Relaxed structures: LuVO4

The amount of W in LuVO4 was varied, by putting it in place of one Lu atom in cells of 36 and 24 atoms. In each cell the atoms and the lattice relaxed.

W substituting for Lu in LuVO4 (I41/amd), 16.7% W, spin-polarized, relaxed in r2SCAN:
{"group": "I-4m2", "cell": {"a": 6.943, "c": 18.651}, "sites": [["Lu", "2a", 0, 0, 0], ["Lu", "4e", 0, 0, 0.3317], ["Lu", "4f", 0, 0.5, 0.5813], ["O", "8i", 0, 0.1849, 0.56], ["O", "8i", 0, 0.1886, 0.8918], ["O", "8i", 0, 0.1956, 0.2226], ["O", "8i", 0, 0.3095, 0.0264], ["O", "8i", 0, 0.3117, 0.6917], ["O", "8i", 0, 0.3292, 0.3392], ["V", "2b", 0, 0, 0.5], ["V", "2d", 0, 0.5, 0.75], ["V", "4e", 0, 0, 0.166], ["V", "4f", 0, 0.5, 0.085], ["W", "2c", 0, 0.5, 0.25]]}

W substituting for Lu in LuVO4 (I41/amd), 16.7% W, spin-polarized, relaxed in PBEsol (doubtful):
{"group": "I-4m2", "cell": {"a": 6.914, "c": 18.528}, "sites": [["Lu", "2a", 0, 0, 0], ["Lu", "4e", 0, 0, 0.3322], ["Lu", "4f", 0, 0.5, 0.5818], ["O", "8i", 0, 0.1857, 0.5603], ["O", "8i", 0, 0.1886, 0.8926], ["O", "8i", 0, 0.1999, 0.2236], ["O", "8i", 0, 0.3105, 0.6915], ["O", "8i", 0, 0.3114, 0.0263], ["O", "8i", 0, 0.328, 0.3427], ["V", "2b", 0, 0, 0.5], ["V", "2d", 0, 0.5, 0.75], ["V", "4e", 0, 0, 0.167], ["V", "4f", 0, 0.5, 0.0859], ["W", "2c", 0, 0.5, 0.25]]}

W substituting for Lu in LuVO4 (I41/amd), 16.7% W, spin-polarized, relaxed in r2SCAN+rVV10:
{"group": "I-4m2", "cell": {"a": 6.916, "c": 18.623}, "sites": [["Lu", "2a", 0, 0, 0], ["Lu", "4e", 0, 0, 0.3321], ["Lu", "4f", 0, 0.5, 0.5814], ["O", "8i", 0, 0.1853, 0.5601], ["O", "8i", 0, 0.1889, 0.8917], ["O", "8i", 0, 0.1965, 0.2228], ["O", "8i", 0, 0.3091, 0.0262], ["O", "8i", 0, 0.3112, 0.6917], ["O", "8i", 0, 0.3286, 0.3395], ["V", "2b", 0, 0, 0.5], ["V", "2d", 0, 0.5, 0.75], ["V", "4e", 0, 0, 0.1661], ["V", "4f", 0, 0.5, 0.0849], ["W", "2c", 0, 0.5, 0.25]]}

W substituting for Lu in LuVO4 (I41/amd), 16.7% W, spin-polarized, relaxed in HSE06:
{"group": "I-4m2", "cell": {"a": 6.963, "c": 18.609}, "sites": [["Lu", "2a", 0, 0, 0], ["Lu", "4e", 0, 0, 0.331], ["Lu", "4f", 0, 0.5, 0.5811], ["O", "8i", 0, 0.1837, 0.5594], ["O", "8i", 0, 0.1872, 0.8915], ["O", "8i", 0, 0.1936, 0.2218], ["O", "8i", 0, 0.3105, 0.0274], ["O", "8i", 0, 0.3133, 0.6921], ["O", "8i", 0, 0.3299, 0.3384], ["V", "2b", 0, 0, 0.5], ["V", "2d", 0, 0.5, 0.75], ["V", "4e", 0, 0, 0.1656], ["V", "4f", 0, 0.5, 0.0856], ["W", "2c", 0, 0.5, 0.25]]}

W substituting for Lu in LuVO4 (I41/amd), 25% W, spin-polarized, relaxed in r2SCAN:
{"group": "P-4m2", "cell": {"a": 6.914, "c": 6.191}, "sites": [["Lu", "1c", 0.5, 0.5, 0.5], ["Lu", "2g", 0, 0.5, 0.2454], ["O", "4j", 0, 0.1739, 0.2708], ["O", "4j", 0, 0.3042, 0.9159], ["O", "4k", 0.1861, 0.5, 0.5662], ["O", "4k", 0.3119, 0.5, 0.1753], ["V", "1b", 0.5, 0.5, 0], ["V", "1d", 0, 0, 0.5], ["V", "2g", 0, 0.5, 0.7468], ["W", "1a", 0, 0, 0]]}

W substituting for Lu in LuVO4 (I41/amd), 25% W, spin-polarized, relaxed in PBEsol:
{"group": "P-4m2", "cell": {"a": 6.878, "c": 6.149}, "sites": [["Lu", "1c", 0.5, 0.5, 0.5], ["Lu", "2g", 0, 0.5, 0.255], ["O", "4j", 0, 0.1736, 0.2827], ["O", "4j", 0, 0.2989, 0.9221], ["O", "4k", 0.1864, 0.5, 0.5687], ["O", "4k", 0.3101, 0.5, 0.1759], ["V", "1b", 0.5, 0.5, 0], ["V", "1d", 0, 0, 0.5], ["V", "2g", 0, 0.5, 0.7543], ["W", "1a", 0, 0, 0]]}

W substituting for Lu in LuVO4 (I41/amd), 25% W, spin-polarized, relaxed in r2SCAN+rVV10:
{"group": "P-4m2", "cell": {"a": 6.886, "c": 6.183}, "sites": [["Lu", "1c", 0.5, 0.5, 0.5], ["Lu", "2g", 0, 0.5, 0.2469], ["O", "4j", 0, 0.1744, 0.2717], ["O", "4j", 0, 0.3033, 0.9167], ["O", "4k", 0.1864, 0.5, 0.5666], ["O", "4k", 0.3114, 0.5, 0.1755], ["V", "1b", 0.5, 0.5, 0], ["V", "1d", 0, 0, 0.5], ["V", "2g", 0, 0.5, 0.7477], ["W", "1a", 0, 0, 0]]}
